Orthorhombic NaNi5F12 from first principles

The starting structure is that of LiCu5F12 (Cmmm), with Cu replaced by Ni, and Li replaced by Na.

VASP relaxed the atoms and the lattice in PBE+U, with PBE PAW potentials (F, Na_pv, Ni_pv), a 520 eV cutoff, Gaussian smearing of 0.05 eV, U = 6.2 eV on Ni d and 5×5×3 k-points along the computed cell's own vectors. r2SCAN was run once at that geometry, with no U, from the same starting spins. The spins are collinear and spin–orbit coupling is left out, so no moment has an orbital part. An atom's moment is the part within a sphere round it, so the atoms' moments needn't add up to the cell's. In a test, such moments on V to Ni lay typically 0.2 to 0.4 μB from measured ordered moments. In a test, a search of spin orders like the one below ended with antiparallel spins for three in four known antiferromagnets, and with parallel ones for seven in eight ferromagnets.

Computing times, on virtual CPUs of a shared server
Method | k-points | Work | Runs | Total CPU time
PBE+U (VASP) | 5×5×3 | 1 cell of 18 atoms, relaxed | 10 | 10 h
r2SCAN (VASP) | 5×5×3 | 1 cell of 18 atoms, fixed geometry | 1 | 81 min
A total includes any relaxation, mostly from another method's geometry, and further runs for band edges, spin states, other properties or references, whose cells and meshes can differ.

In a metal, r2SCAN tends to overstate moments. The PBE+U formation energy is against the pure elements, each relaxed by the same method but with no U on Ni. It includes the fitted corrections of Wang et al. (2021) that the Materials Project uses: −0.462 eV for each F and −2.541 eV for each Ni. In a test on known compounds, such values lay typically 0.05 eV per atom from measured enthalpies, and over 0.18 in one case of ten. It doesn't show whether the crystal is stable against other compounds.

The crystal is orthorhombic, Cmmm (No. 65), with a = 6.622 Å, b = 6.777 Å, c = 9.393 Å. These and the sites are of the conventional cell, and the computed one has 18 atoms.

Element | Site | Position | Spin moment in PBE+U (μB) | Spin moment in r2SCAN (μB)
F | 4h | 0.1949, 0, 1/2 | 0.04 | 0.11
F | 8o | 0.2086, 0, 0.1851 | −0.04 | 0.11
F | 8n | 0, 0.3035, 0.3361 | 0.04 | 0.12
F | 4i | 0, 0.3195, 0 | 0.02 | 0.13
Na | 2a | 0, 0, 0 | 0.00 | 0.00
Ni | 4k | 0, 0, 0.3348 | 1.79 | 1.87
Ni | 4l | 0, 1/2, 0.1682 | 1.69 | 1.96
Ni | 2c | 0, 1/2, 1/2 | 1.84 | 1.82

Property | Method and value
Net spin moment of the 18-atom cell | PBE+U gives 9.00 μB, r2SCAN gives 11.00 μB
Formation energy | PBE+U gives −2.310 eV/atom
Volume | PBE+U gives 11.71 Å³ per atom

In PBE+U the state given has parallel spins, and no gap or one of under 0.1 eV. Its spins started with sizes of 1 μB on Ni. The crystal was first relaxed from a start with parallel spins, and two other patterns of signs were then tried at that geometry. The first state is the one given. The nearest other had antiparallel spins that don't cancel, with a net moment of 1.10 μB for this cell, and lay 42 meV per atom of Ni above it. An order that wasn't tried may lie lower. The relaxation kept the symmetry of the atoms and their starting spins. Any distortions of under 0.02 Å were then averaged out. r2SCAN reached another spin state than PBE+U did.